Computed properties of Cd2Ge2Sb3P (C2)

Cd2Ge2Sb3P was modelled from ZnGeP2 (I-42d) by replacing 75% of the P by Sb in an ordered pattern, then replacing Zn by Cd.

How was it computed?
We optimised the atoms and lattice with plane-wave r2SCAN in our DFT code, keeping the symmetry. We then ran the hybrid HSE06 (our DFT code) and the hybrid HISS+SOC (our DFT code) on the result. For comparison we relaxed it with PBEsol (our DFT code).

Computing times, on virtual CPUs of a shared AMD EPYC server
Method | k-points | One run
r2SCAN (our DFT code) | 8×8×8 | 3.2 min on 2 CPUs
r2SCAN (VASP) | 8×8×8 | not given
PBEsol (our DFT code) | 8×8×8 | 4.3 min on 1 CPU
HISS+SOC (our DFT code) | 5×5×5 | 5.3 min on 16 CPUs
HSE06 (our DFT code) | 8×8×8 | 2 min on 16 CPUs
One run is the wall time to compute the 8-atom cell from scratch, at fixed geometry with those k-points, plus any analysis of its bands, orbitals and charges, which differs between methods.

The formation energy's elemental references include orthorhombic P. HISS is a doubly range-separated hybrid on PBE, with exact exchange only at middle range.

Where are the atoms?
The crystal is monoclinic (C2). Its primitive cell in extended XYZ format, in Å:
8
Lattice="-3.143 3.0235 5.931 3.143 -3.1676 6.0018 3.143 3.1676 -6.0018" pbc="T T T"
Sb 1.539 1.394 4.463
Sb 4.533 1.53 1.474
Sb 1.539 1.666 -1.515
P -1.378 1.458 7.44
Cd 0.137 3.193 2.826
Cd -3.007 2.89 6.053
Ge 3.033 -0.142 2.917
Ge 3.033 3.201 0.031

Cd has 1 P at 2.58 and 3 Sb at 2.79 to 2.86 Å; Ge has 1 P at 2.37 and 3 Sb at 2.64 to 2.67 Å.

What does the calculation predict?
Property | Method and value
Band gap (eV) | r2SCAN gives 0.06, HSE06 gives 0.36, PBEsol gives 0.00, HISS+SOC gives 0.51
Formation energy (eV/atom) | r2SCAN gives −0.034, PBEsol gives 0.038
Volume per atom (Å³) | r2SCAN gives 29.02, PBEsol gives 28.49
Harmonic-mean electron mass (m_e) | HSE06 gives 0.031
Harmonic-mean hole mass (m_e) | HSE06 gives 0.06

The r2SCAN gap is so narrow that the bands may be crossed or inverted. r2SCAN-L in the program VASP has no result, as it failed a test of convergence.

What is known of its stability?
At 0 K, the machine-learned potential MACE-MPA-0 finds no imaginary vibration in a supercell of 64 atoms.